Computed properties of Sr2Ga2Si2PN5 (P1)

This crystal was derived from SrAlSiN3 (P21) by replacing 16.7% of the N by P in an ordered pattern, then replacing Al by Ga.

The geometry is from r2SCAN (our DFT code, 500 eV cutoff). Single-point runs followed with the hybrid HSE06 (our DFT code). Values from PBEsol (our DFT code) follow a separate relaxation.

Computing times, on virtual CPUs of a shared AMD EPYC server
Method | k-points | One run
r2SCAN (our DFT code) | 5×5×5 | 1.7 min on 1 CPU
PBEsol (our DFT code) | 5×5×5 | 87 s on 1 CPU
r2SCAN+SOC (our DFT code) | 5×5×5 | 92 s on 2 CPUs
HLE17 (VASP) | 5×5×5 | not given
HSE06 (our DFT code) | 3×3×3 | 52 s on 1 CPU
DSH (our DFT code) | 3×3×3 | 73 s on 1 CPU
One run is the wall time to compute the 12-atom cell from scratch, at fixed geometry with those k-points, plus any analysis of its bands, orbitals and charges, which differs between methods. One run of DSH (our DFT code) leaves out the run for its permittivity.

The formation energy's elemental references include orthorhombic P.

The crystal is triclinic (P1). Its primitive cell in extended XYZ format, in Å:
12
Lattice="6.1661 0.2065 0.1821 0.1862 5.4992 -0.1162 -2.875 -0.2146 4.9406" pbc="T T T"
P -0.781 3.556 3.033
N 4.177 0.939 2.05
N 0.807 0.218 1.35
N 2.606 2.61 3.748
N 0.094 0.633 4.15
N 3.263 3.5 1.015
Ga 0.809 2.457 4.254
Ga 2.856 5.415 0.789
Si -0.425 0.126 2.536
Si 3.679 2.59 2.421
Sr 0.83 2.758 0.721
Sr 2.858 5.455 4.031

Si has 3 N at 1.71 to 1.80 and 1 P at 2.22 to 2.23 Å.

At 0 K, r2SCAN finds no imaginary vibration at the zone centre.

Band gap (eV): r2SCAN gives 2.85, HSE06 gives 3.53, PBEsol gives 2.38
Formation energy (eV/atom): r2SCAN gives −0.936, PBEsol gives −0.867
Volume per atom (Å³): r2SCAN gives 14.18, PBEsol gives 14.07
Mean static permittivity: r2SCAN gives 13.8, PBEsol gives 14.6
Bulk modulus (GPa): PBEsol gives 131
Harmonic-mean electron mass (m_e): r2SCAN gives 0.412, PBEsol gives 0.398

In r2SCAN the gap is direct; the valence edge is mainly N p and P p.